Orthorhombic Ag2ZnGeS2Se2 from first principles

This crystal was modelled from Cu2ZnGeS2Se2 (Fmm2) by replacing Cu by Ag.

VASP relaxed the cell in r2SCAN, with PBE PAW potentials (S, Zn, Ge_d, Se, Ag), a 520 eV cutoff, Gaussian smearing of 0.1 eV. That geometry also served for the hybrid HSE06 (VASP). A copy was also relaxed with PBEsol (VASP).

Computing times, on virtual CPUs of a shared Intel Xeon server
Method | k-points | One run
r2SCAN (VASP) | 8×8×8 | not given
r2SCAN (GPAW) | 8×8×8 | 7.6 min on 8 CPUs
PBEsol (VASP) | 8×8×8 | not given
HSE06 (VASP) | 8×8×8 | not given
r2SCAN0 (VASP) | 3×3×3 | not given
One run is the wall time to compute the 8-atom cell from scratch, at fixed geometry with those k-points, plus any analysis of its bands, orbitals and charges, which differs between methods. HSE06 (VASP) takes its exact exchange from every second k-point along each axis. Semilocal runs correct the energies, forces and stresses of r2SCAN0 (VASP) for a coarse k-mesh, and a single run's time leaves them out.

The formation energy's elemental references include the S8 molecule.

Method | Band gap (eV) | Formation energy (eV/atom) | Volume per atom (Å³) | Harmonic-mean electron mass (m_e)
r2SCAN | 0.42 | −0.409 | 23.07 | 0.108
HSE06 | 1.07 | n/a | n/a | n/a
PBEsol | 0.00 | −0.308 | 22.49 | n/a

In r2SCAN the gap is direct; the valence edge is mainly Se p and Ag d. r2SCAN0 typically makes a semiconductor's gap 0.7 eV too wide. The hybrid r2SCAN0 in the program VASP disagrees on the band gap, giving 2.04 eV.

At 0 K, the machine-learned potential SevenNet-l3i5 finds no imaginary vibration in a supercell of 64 atoms.

The crystal is orthorhombic (Fmm2). Its primitive cell in JSON:
{"lattice_angstrom": [[0.0, 3.9382, 6.1416], [3.8147, 0.0, 6.1416], [3.8147, 3.9382, 0.0]], "species": ["S", "S", "Ag", "Ag", "Zn", "Ge", "Se", "Se"], "fractional": [[0.6107, 0.1332, 0.3893], [0.1332, 0.6107, 0.8668], [0.5, 0.5, 0.0], [0.0, 0.0, 0.5], [0.7667, 0.7667, 0.2333], [0.263, 0.263, 0.737], [0.3941, 0.9056, 0.0944], [0.9056, 0.3941, 0.6059]]}